Relaxed structures: MgV2O4

In MgV2O4, one O atom in 16 (next to 2 Mg and 2 V) was replaced by N, S or Se. All runs used one cell of 28 atoms, in which the atoms and the lattice relaxed.

MgV2O4 (Imma), spin-polarized, relaxed in r2SCAN:
{"group": "Imma", "cell": {"a": 5.84, "b": 5.935, "c": 8.476}, "sites": [["Mg", "4a", 0, 0, 0], ["O", "8h", 0, 0.0101, 0.7534], ["O", "8i", 0.243, 0.25, 0.99], ["V", "4d", 0.25, 0.25, 0.75], ["V", "4e", 0, 0.25, 0.3791]]}

MgV2O4 (Imma), spin-polarized, relaxed in PBEsol:
{"group": "Imma", "cell": {"a": 5.788, "b": 5.944, "c": 8.428}, "sites": [["Mg", "4a", 0, 0, 0], ["O", "8h", 0, 0.0099, 0.7514], ["O", "8i", 0.2451, 0.25, 0.9875], ["V", "4d", 0.25, 0.25, 0.75], ["V", "4e", 0, 0.25, 0.3774]]}

MgV2O4 (Imma), spin-polarized, relaxed in r2SCAN+D3(BJ):
{"group": "Imma", "cell": {"a": 5.819, "b": 5.914, "c": 8.45}, "sites": [["Mg", "4a", 0, 0, 0], ["O", "8h", 0, 0.0098, 0.7538], ["O", "8i", 0.2428, 0.25, 0.99], ["V", "4d", 0.25, 0.25, 0.75], ["V", "4e", 0, 0.25, 0.379]]}

MgV2O4 (Imma), spin-polarized, relaxed in HSE06:
{"group": "Imma", "cell": {"a": 5.913, "b": 5.93, "c": 8.456}, "sites": [["Mg", "4c", 0.25, 0.25, 0.25], ["O", "8h", 0, 0.0101, 0.2398], ["O", "8i", 0.2321, 0.25, 0.0017], ["V", "4a", 0, 0, 0], ["V", "4e", 0, 0.25, 0.6313]]}

MgV2O4 (Imma), spin-polarized, relaxed in HSE03:
{"group": "Imma", "cell": {"a": 5.914, "b": 5.93, "c": 8.46}, "sites": [["Mg", "4c", 0.25, 0.25, 0.25], ["O", "8h", 0, 0.01, 0.2398], ["O", "8i", 0.2322, 0.25, 0.0017], ["V", "4a", 0, 0, 0], ["V", "4e", 0, 0.25, 0.6313]]}

N substituting for O (next to 2 Mg and 2 V) in MgV2O4 (Imma), 1 in 16, spin-polarized, relaxed in r2SCAN:
28
Lattice="0 5.8417 0.0083 5.9381 0 0 0 -0.0116 -8.4534" pbc="T T T"
O 1.411 1.453 -8.42
O 4.527 1.453 -8.42
V 0 5.807 -8.372
V 2.969 4.387 -7.352
O 0 2.881 -6.392
N 0 5.703 -6.401
Mg 1.497 1.452 -6.339
Mg 4.441 1.452 -6.339
O 2.969 2.869 -6.267
O 2.969 0.049 -6.237
V 0 4.358 -5.322
O 1.559 1.483 -4.253
O 4.379 1.483 -4.253
V 2.969 0.005 -4.228
V 2.969 2.931 -4.228
O 1.525 4.396 -4.225
O 4.413 4.396 -4.225
V 0 1.45 -3.127
O 2.969 2.981 -2.193
O 2.969 5.811 -2.218
Mg 1.481 4.387 -2.104
Mg 4.457 4.387 -2.104
O 0 2.969 -2.037
O 0 5.79 -1.991
V 2.969 1.475 -1.09
V 0 2.933 -0.004
O 1.436 4.362 -0.042
O 4.502 4.362 -0.042

N substituting for O (next to 2 Mg and 2 V) in MgV2O4 (Imma), 1 in 16, spin-polarized, relaxed in PBEsol:
28
Lattice="0 5.7924 0.0107 5.9425 0 0 0 -0.0151 -8.4037" pbc="T T T"
O 1.423 1.431 -8.394
O 4.519 1.431 -8.394
V 0 5.767 -8.33
V 2.971 4.35 -7.317
O 0 2.854 -6.385
N 0 5.685 -6.376
Mg 1.489 1.43 -6.296
Mg 4.454 1.43 -6.296
O 2.971 0.031 -6.199
O 2.971 2.856 -6.202
V 0 4.332 -5.297
V 2.971 0.004 -4.199
O 1.553 1.463 -4.198
O 4.389 1.463 -4.198
V 2.971 2.901 -4.198
O 1.539 4.363 -4.204
O 4.403 4.363 -4.204
V 0 1.432 -3.125
O 2.971 2.934 -2.203
O 2.971 5.771 -2.192
Mg 1.482 4.349 -2.096
Mg 4.461 4.349 -2.096
O 0 2.919 -2.002
O 0 5.754 -1.979
V 2.971 1.457 -1.07
V 0 2.896 -0.005
O 1.437 4.33 -0.018
O 4.506 4.33 -0.018

N substituting for O (next to 2 Mg and 2 V) in MgV2O4 (Imma), 1 in 16, spin-polarized, relaxed in r2SCAN+D3(BJ):
28
Lattice="0 5.8195 0.0078 5.9172 0 0 0 -0.0109 -8.4266" pbc="T T T"
O 1.409 1.446 -8.391
O 4.508 1.446 -8.391
V 0 5.785 -8.347
V 2.959 4.37 -7.331
O 0 2.867 -6.374
N 0 5.686 -6.381
Mg 1.49 1.444 -6.319
Mg 4.427 1.444 -6.319
O 2.959 0.048 -6.22
O 2.959 2.857 -6.246
V 0 4.341 -5.304
V 2.959 0.006 -4.214
O 1.551 1.476 -4.241
O 4.366 1.476 -4.241
V 2.959 2.922 -4.215
O 1.518 4.382 -4.208
O 4.399 4.382 -4.208
V 0 1.445 -3.12
O 2.959 2.971 -2.187
O 2.959 5.789 -2.207
Mg 1.476 4.372 -2.098
Mg 4.441 4.372 -2.098
O 0 2.959 -2.032
O 0 5.769 -1.985
V 2.959 1.47 -1.084
V 0 2.921 -0.004
O 1.433 4.346 -0.045
O 4.484 4.346 -0.045

N substituting for O (next to 2 Mg and 2 V) in MgV2O4 (Imma), 1 in 16, spin-polarized, relaxed in HSE06:
28
Lattice="0 5.9082 0.0046 5.9304 0 0 0 -0.0065 -8.4256" pbc="T T T"
O 1.385 1.48 -8.397
O 4.545 1.48 -8.397
V 0 2.955 -8.418
V 0 5.883 -8.399
V 2.965 4.44 -7.313
O 0 2.922 -6.365
N 0 5.802 -6.395
Mg 1.488 1.503 -6.316
Mg 4.442 1.503 -6.316
O 2.965 0.072 -6.189
O 2.965 2.901 -6.24
V 0 4.494 -5.301
V 2.965 0.006 -4.222
O 1.586 1.489 -4.23
O 4.344 1.489 -4.23
V 2.965 2.942 -4.213
O 1.559 4.402 -4.213
O 4.372 4.402 -4.213
V 0 1.489 -3.112
O 2.965 3.01 -2.193
O 2.965 5.856 -2.242
Mg 1.483 4.42 -2.1
Mg 4.447 4.42 -2.1
O 0 3.014 -2.028
O 0 5.856 -1.984
V 2.965 1.486 -1.096
O 1.405 4.404 -0.046
O 4.525 4.404 -0.046

N substituting for O (next to 2 Mg and 2 V) in MgV2O4 (Imma), 1 in 16, spin-polarized, relaxed in HSE03:
28
Lattice="0 5.9081 0.0045 5.9318 0 0 0 -0.0063 -8.4294" pbc="T T T"
O 1.386 1.48 -8.401
O 4.545 1.48 -8.401
V 0 2.955 -8.423
V 0 5.883 -8.4
V 2.966 4.44 -7.316
O 0 2.922 -6.368
N 0 5.801 -6.4
Mg 1.488 1.503 -6.319
Mg 4.443 1.503 -6.319
O 2.966 0.071 -6.191
O 2.966 2.901 -6.243
V 0 4.492 -5.303
V 2.966 0.007 -4.224
O 1.586 1.489 -4.232
O 4.346 1.489 -4.232
V 2.966 2.943 -4.215
O 1.558 4.403 -4.215
O 4.373 4.403 -4.215
V 0 1.489 -3.113
O 2.966 3.01 -2.194
O 2.966 5.857 -2.244
Mg 1.483 4.421 -2.101
Mg 4.448 4.421 -2.101
O 0 3.014 -2.03
O 0 5.856 -1.985
V 2.966 1.487 -1.096
O 1.406 4.404 -0.046
O 4.526 4.404 -0.046

S substituting for O (next to 2 Mg and 2 V) in MgV2O4 (Imma), 1 in 16, spin-polarized, relaxed in r2SCAN:
28
Lattice="0 5.99 -0.0258 6.0021 0 0 0 0.0371 -8.5022" pbc="T T T"
V 3.001 4.613 -7.423
O 0 2.909 -6.495
Mg 1.587 1.659 -6.44
Mg 4.415 1.659 -6.44
O 3.001 0.162 -6.258
O 3.001 3.068 -6.319
S 0 5.882 -6.336
V 0 4.093 -5.063
V 3.001 0.046 -4.262
O 1.604 1.592 -4.267
O 4.398 1.592 -4.267
V 3.001 3.021 -4.218
O 1.632 4.475 -4.184
O 4.37 4.475 -4.184
V 0 1.479 -3.175
O 3.001 5.979 -2.293
O 3.001 3.068 -2.198
O 0 3.052 -2.133
Mg 1.52 4.487 -2.138
Mg 4.482 4.487 -2.138
O 0 5.925 -2.097
V 3.001 1.533 -1.14
O 1.435 4.474 -0.103
O 4.567 4.474 -0.103
V 0 5.977 -0.113
O 1.416 1.526 -0.039
O 4.586 1.526 -0.039
V 0 3.02 -0.049

S substituting for O (next to 2 Mg and 2 V) in MgV2O4 (Imma), 1 in 16, spin-polarized, relaxed in PBEsol:
28
Lattice="0 5.8851 -0.0249 5.9991 0 0 0 0.0351 -8.4936" pbc="T T T"
V 3 4.546 -7.433
O 0 2.878 -6.53
Mg 1.587 1.631 -6.438
Mg 4.413 1.631 -6.438
O 3 0.145 -6.269
O 3 3.048 -6.272
S 0 5.769 -6.328
V 0 4.013 -5.05
V 3 0.032 -4.258
O 1.589 1.549 -4.243
O 4.41 1.549 -4.243
V 3 2.976 -4.22
O 1.612 4.414 -4.177
O 4.387 4.414 -4.177
V 0 1.443 -3.216
O 3 5.886 -2.262
O 3 2.982 -2.228
O 0 2.958 -2.084
Mg 1.512 4.415 -2.131
Mg 4.487 4.415 -2.131
O 0 5.845 -2.099
V 3 1.488 -1.131
O 1.442 1.487 -0.06
O 4.557 1.487 -0.06
V 0 2.962 -0.06
O 1.453 4.413 -0.082
O 4.546 4.413 -0.082
V 0 5.874 -0.103

S substituting for O (next to 2 Mg and 2 V) in MgV2O4 (Imma), 1 in 16, spin-polarized, relaxed in r2SCAN+D3(BJ):
28
Lattice="0 5.9668 -0.0261 5.98 0 0 0 0.0375 -8.4721" pbc="T T T"
V 2.99 4.597 -7.398
O 0 2.895 -6.475
Mg 1.581 1.652 -6.418
Mg 4.399 1.652 -6.418
O 2.99 3.057 -6.296
S 0 5.855 -6.309
O 2.99 0.164 -6.24
V 0 4.07 -5.04
O 1.595 1.589 -4.257
O 4.385 1.589 -4.257
V 2.99 0.049 -4.247
V 2.99 3.014 -4.205
O 1.626 4.464 -4.167
O 4.354 4.464 -4.167
V 0 1.468 -3.166
O 2.99 5.958 -2.282
O 2.99 3.059 -2.19
O 0 3.04 -2.13
Mg 1.514 4.472 -2.13
Mg 4.466 4.472 -2.13
O 0 5.898 -2.091
V 2.99 1.53 -1.134
O 1.433 4.456 -0.104
O 4.547 4.456 -0.104
V 0 5.951 -0.108
O 1.413 1.517 -0.036
O 4.567 1.517 -0.036
V 0 3.008 -0.05

S substituting for O (next to 2 Mg and 2 V) in MgV2O4 (Imma), 1 in 16, spin-polarized, relaxed in HSE06:
28
Lattice="0 6.0393 -0.0282 5.9933 0 0 0 0.0409 -8.4737" pbc="T T T"
V 2.997 4.65 -7.392
O 0 2.939 -6.484
Mg 1.585 1.674 -6.416
Mg 4.408 1.674 -6.416
O 2.997 3.09 -6.296
S 0 5.958 -6.308
O 2.997 0.166 -6.239
V 0 4.128 -5.054
V 2.997 0.048 -4.252
O 1.619 1.604 -4.244
O 4.374 1.604 -4.244
V 2.997 3.05 -4.2
O 1.643 4.518 -4.179
O 4.351 4.518 -4.179
V 0 1.485 -3.164
O 2.997 6.02 -2.29
O 2.997 3.102 -2.195
O 0 3.078 -2.119
Mg 1.52 4.519 -2.132
Mg 4.473 4.519 -2.132
O 0 5.97 -2.089
V 2.997 1.546 -1.147
V 0 3.036 -0.053
O 1.411 4.51 -0.096
O 4.582 4.51 -0.096
V 0 6.037 -0.129
O 1.395 1.543 -0.043
O 4.599 1.543 -0.043

S substituting for O (next to 2 Mg and 2 V) in MgV2O4 (Imma), 1 in 16, spin-polarized, relaxed in HSE03:
28
Lattice="0 6.04 -0.0281 5.9953 0 0 0 0.0408 -8.4767" pbc="T T T"
V 2.998 4.65 -7.395
O 0 2.939 -6.486
Mg 1.586 1.675 -6.419
Mg 4.409 1.675 -6.419
O 2.998 3.09 -6.299
S 0 5.958 -6.311
O 2.998 0.166 -6.241
V 0 4.129 -5.056
V 2.998 0.048 -4.254
O 1.619 1.604 -4.246
O 4.376 1.604 -4.246
V 2.998 3.05 -4.202
O 1.643 4.518 -4.18
O 4.352 4.518 -4.18
V 0 1.486 -3.166
O 2.998 6.021 -2.291
O 2.998 3.102 -2.196
O 0 3.079 -2.119
Mg 1.52 4.519 -2.133
Mg 4.475 4.519 -2.133
O 0 5.971 -2.09
V 2.998 1.546 -1.147
V 0 3.036 -0.053
O 1.412 4.511 -0.096
O 4.583 4.511 -0.096
V 0 6.037 -0.128
O 1.396 1.543 -0.043
O 4.6 1.543 -0.043

Se substituting for O (next to 2 Mg and 2 V) in MgV2O4 (Imma), 1 in 16, spin-polarized, relaxed in r2SCAN:
28
Lattice="0 6.0248 -0.0362 6.0215 0 0 0 0.052 -8.513" pbc="T T T"
V 3.011 4.675 -7.444
Mg 1.613 1.717 -6.476
Mg 4.408 1.717 -6.476
O 0 2.917 -6.511
O 3.011 0.199 -6.274
O 3.011 3.123 -6.335
Se 0 5.9 -6.29
V 0 4.018 -5.001
V 3.011 0.055 -4.267
O 1.618 1.623 -4.266
O 4.403 1.623 -4.266
V 3.011 3.05 -4.216
O 1.648 4.493 -4.178
O 4.373 4.493 -4.178
V 0 1.474 -3.189
O 3.011 6.022 -2.308
O 0 3.069 -2.16
O 3.011 3.092 -2.2
Mg 1.529 4.513 -2.147
Mg 4.493 4.513 -2.147
O 0 5.953 -2.126
V 3.011 1.55 -1.157
O 1.421 1.544 -0.058
O 4.601 1.544 -0.058
V 0 3.045 -0.065
O 1.44 4.5 -0.123
O 4.582 4.5 -0.123
V 0 6.019 -0.15

Se substituting for O (next to 2 Mg and 2 V) in MgV2O4 (Imma), 1 in 16, spin-polarized, relaxed in PBEsol:
28
Lattice="0 5.9181 -0.0392 6.0212 0 0 0 0.0554 -8.5012" pbc="T T T"
V 3.011 4.615 -7.453
Mg 1.617 1.695 -6.481
Mg 4.404 1.695 -6.481
O 0 2.891 -6.541
O 3.011 0.19 -6.282
O 3.011 3.108 -6.286
Se 0 5.797 -6.271
V 0 3.935 -4.985
V 3.011 0.038 -4.265
O 1.612 1.583 -4.236
O 4.409 1.583 -4.236
V 3.011 3.004 -4.222
O 1.629 4.428 -4.171
O 4.392 4.428 -4.171
V 0 1.439 -3.247
O 3.011 5.924 -2.279
O 3.011 3.006 -2.232
O 0 2.972 -2.104
Mg 1.518 4.44 -2.14
Mg 4.503 4.44 -2.14
O 0 5.879 -2.125
V 3.011 1.501 -1.154
O 1.449 1.503 -0.083
O 4.572 1.503 -0.083
V 0 2.984 -0.082
O 1.456 4.442 -0.102
O 4.566 4.442 -0.102
V 0 5.915 -0.144

Se substituting for O (next to 2 Mg and 2 V) in MgV2O4 (Imma), 1 in 16, spin-polarized, relaxed in r2SCAN+D3(BJ):
28
Lattice="0 6.0029 -0.0362 5.9979 0 0 0 0.052 -8.481" pbc="T T T"
V 2.999 4.66 -7.415
Mg 1.607 1.708 -6.453
Mg 4.391 1.708 -6.453
O 0 2.903 -6.49
O 2.999 0.202 -6.254
O 2.999 3.111 -6.31
Se 0 5.872 -6.259
V 0 3.994 -4.975
V 2.999 0.058 -4.252
O 1.609 1.622 -4.255
O 4.389 1.622 -4.255
V 2.999 3.044 -4.204
O 1.642 4.484 -4.161
O 4.356 4.484 -4.161
V 0 1.464 -3.179
O 2.999 6.001 -2.295
O 0 3.059 -2.157
O 2.999 3.083 -2.193
Mg 1.523 4.499 -2.138
Mg 4.475 4.499 -2.138
O 0 5.928 -2.119
V 2.999 1.547 -1.152
O 1.418 1.535 -0.056
O 4.58 1.535 -0.056
V 0 3.033 -0.064
O 1.437 4.483 -0.123
O 4.561 4.483 -0.123
V 0 5.994 -0.144

Se substituting for O (next to 2 Mg and 2 V) in MgV2O4 (Imma), 1 in 16, spin-polarized, relaxed in HSE06:
28
Lattice="0 6.0697 -0.0384 6.0135 0 0 0 0.0556 -8.4843" pbc="T T T"
V 3.007 4.709 -7.411
Mg 1.611 1.729 -6.452
Mg 4.403 1.729 -6.452
O 0 2.95 -6.5
O 3.007 0.202 -6.252
O 3.007 3.141 -6.315
Se 0 5.969 -6.262
V 0 4.053 -4.991
V 3.007 0.059 -4.259
O 1.632 1.632 -4.242
O 4.382 1.632 -4.242
V 3.007 3.075 -4.199
O 1.656 4.535 -4.176
O 4.357 4.535 -4.176
V 0 1.477 -3.179
O 3.007 6.06 -2.308
O 3.007 3.125 -2.198
O 0 3.09 -2.144
Mg 1.53 4.541 -2.142
Mg 4.483 4.541 -2.142
O 0 5.993 -2.117
V 3.007 1.562 -1.162
V 0 0.003 -0.124
O 1.398 1.558 -0.061
O 4.615 1.558 -0.061
V 0 3.058 -0.068
O 1.416 4.535 -0.116
O 4.597 4.535 -0.116

Se substituting for O (next to 2 Mg and 2 V) in MgV2O4 (Imma), 1 in 16, spin-polarized, relaxed in HSE03:
28
Lattice="0 6.0706 -0.0384 6.0155 0 0 0 0.0556 -8.4872" pbc="T T T"
V 3.008 4.71 -7.414
Mg 1.612 1.73 -6.454
Mg 4.404 1.73 -6.454
O 0 2.95 -6.502
O 3.008 0.202 -6.254
O 3.008 3.142 -6.317
Se 0 5.969 -6.264
V 0 4.054 -4.993
V 3.008 0.059 -4.26
O 1.632 1.632 -4.244
O 4.383 1.632 -4.244
V 3.008 3.075 -4.201
O 1.656 4.535 -4.177
O 4.359 4.535 -4.177
V 0 1.478 -3.18
O 3.008 6.061 -2.309
O 3.008 3.125 -2.199
O 0 3.091 -2.145
Mg 1.531 4.542 -2.142
Mg 4.485 4.542 -2.142
O 0 5.995 -2.118
V 3.008 1.562 -1.163
V 0 0.004 -0.124
O 1.399 1.559 -0.061
O 4.616 1.559 -0.061
V 0 3.058 -0.068
O 1.417 4.536 -0.116
O 4.598 4.536 -0.116
